Relaxed structures: TiB2

Superlattices of TiB2 and TaB2 were built with (0001) interfaces. Each has n planes of Ti and then n of Ta, and n was varied. Each stands free: its atoms and lattice relaxed, so the two kinds of layer share one in-plane lattice. The two pure crystals are given unstrained, in the same structure.

TaTiB4 (P6/mmm), 1 + 1 superlattice, relaxed in PBEsol (VASP):
{"group": "P6/mmm", "cell": {"a": 3.057, "c": 6.448}, "sites": [["B", "4h", "1/3", "2/3", 0.2575], ["Ta", "1a", 0, 0, 0], ["Ti", "1b", 0, 0, 0.5]]}

TaTiB4 (P6/mmm), 1 + 1 superlattice, relaxed in LAK (VASP):
{"group": "P6/mmm", "cell": {"a": 3.074, "c": 6.581}, "sites": [["B", "4h", "1/3", "2/3", 0.2569], ["Ta", "1a", 0, 0, 0], ["Ti", "1b", 0, 0, 0.5]]}

TaTiB4 (P6/mmm), 2 + 2 superlattice, relaxed in PBEsol (VASP):
{"group": "P6/mmm", "cell": {"a": 3.06, "c": 12.897}, "sites": [["B", "2c", "1/3", "2/3", 0], ["B", "2d", "1/3", "2/3", 0.5], ["B", "4h", "1/3", "2/3", 0.2568], ["Ta", "2e", 0, 0, 0.1272], ["Ti", "2e", 0, 0, 0.3767]]}
